Crystal record: VRhAu (I4mm)

This crystal was built from NbRhAu (I4mm) by replacing Nb by V.

How was it computed?
VASP relaxed the cell in r2SCAN, with PBE PAW potentials (V_sv, Rh_pv, Au), a 500 eV cutoff, Gaussian smearing of 0.1 eV. That geometry also served for PBEsol+SOC (VASP) and RPA@r2SCAN (VASP). A copy was also relaxed with PBEsol (VASP).

Computing times, on virtual CPUs of a shared AMD EPYC server
Method | k-points | One run
r2SCAN (VASP) | 11×11×11 | not given
r2SCAN (GPAW) | 11×11×11 | 2.8 min on 8 CPUs
PBEsol (VASP) | 11×11×11 | not given
PBEsol+SOC (VASP) | 11×11×11 | not given
revTPSS (VASP) | 11×11×11 | not given
RPA@r2SCAN (VASP) | n/a | not given
One run is the wall time to compute the 3-atom cell from scratch, at fixed geometry with those k-points, plus any analysis of its bands, orbitals and charges, which differs between methods. The RPA's time for a cell covers about twenty starts of its program, on the primitive cell and several k-meshes, which count as one run.

A machine-learned potential finds that this structure, once disturbed, distorts and gains at least 22 meV per atom. The RPA's numerical error is about 5 meV per atom in a crystal with a clear gap and 15 in one without, or at times three times that, so it doesn't resolve smaller differences. The Fermi velocity is from interpolated bands, which at times puts it 10 to 20% too low. The density of states is a broadened average over interpolated bands, and can be 20% or more from the value at the Fermi level itself.

What does the calculation predict?
Property | Method and value
Formation energy (eV/atom) | r2SCAN gives −0.203, PBEsol gives −0.174, RPA@r2SCAN gives −0.201
Volume per atom (Å³) | r2SCAN gives 14.94, PBEsol gives 14.61
Density of states at E_F (states/eV per atom) | r2SCAN gives 0.84, PBEsol gives 0.94, PBEsol+SOC gives 0.96
Mean Fermi velocity (10⁵ m/s) | r2SCAN gives 2.5, PBEsol gives 2.2

It has no band gap in r2SCAN, and the states at the Fermi level are mainly V d and Rh d.

What is known of its stability?
At 0 K, the machine-learned potential MACE-MPA-0 finds it unstable against strain.

Where are the atoms?
The crystal is tetragonal (I4mm). Its primitive cell in POSCAR format:
VRhAu
1.0
0 -3.2054 0
-3.2054 0 0
1.6027 -1.6027 -4.3619
V Rh Au
1 1 1
Direct
0.9948 0.0052 0.0104
0.3657 0.6343 0.2685
0.6757 0.3243 0.6486